Trigonal BiAs3Se2Te4 from first principles

BiAs3Se2Te4 was derived from BiSb3Se2Te4 (R3m; itself made from BiSb3Te6 by substitution) by replacing Sb by As.

We optimised the atoms and lattice with plane-wave rev-vdW-DF2 in VASP, keeping the symmetry.

Computing times, on virtual CPUs of a shared server
Method | k-points | One run
rev-vdW-DF2 (VASP) | 9×9×9 | 4.4 min on 8 CPUs
One run is the wall time to compute the 10-atom cell from scratch, at fixed geometry with those k-points, plus any analysis of its bands, orbitals and charges, which differs between methods.

Spin-orbit coupling is left out of the properties listed below, though the crystal holds Bi and Te.

{"space_group": "R3m (No. 160, hexagonal axes)", "abc_angstrom": [4.082, 4.082, 57.866], "angles": [90, 90, 120], "sites": [["Se", "3a", 0, 0, 0.6099], ["Se", "3a", 0, 0, 0.4971], ["As", "3a", 0, 0, 0.6973], ["As", "3a", 0, 0, 0.2999], ["As", "3a", 0, 0, 0.8021], ["Te", "3a", 0, 0, 0.108], ["Te", "3a", 0, 0, 0.8975], ["Te", "3a", 0, 0, 0.3919], ["Te", "3a", 0, 0, 0.9983], ["Bi", "3a", 0, 0, 0.198]]}

Bi has 3 Se at 3.08 and 3 Te at 3.03 Å.

Property | rev-vdW-DF2
Band gap (eV) | 0.18
Formation energy (eV/atom) | −0.092
Volume per atom (Å³) | 27.84

The rev-vdW-DF2 gap is so narrow that the bands may be crossed or inverted.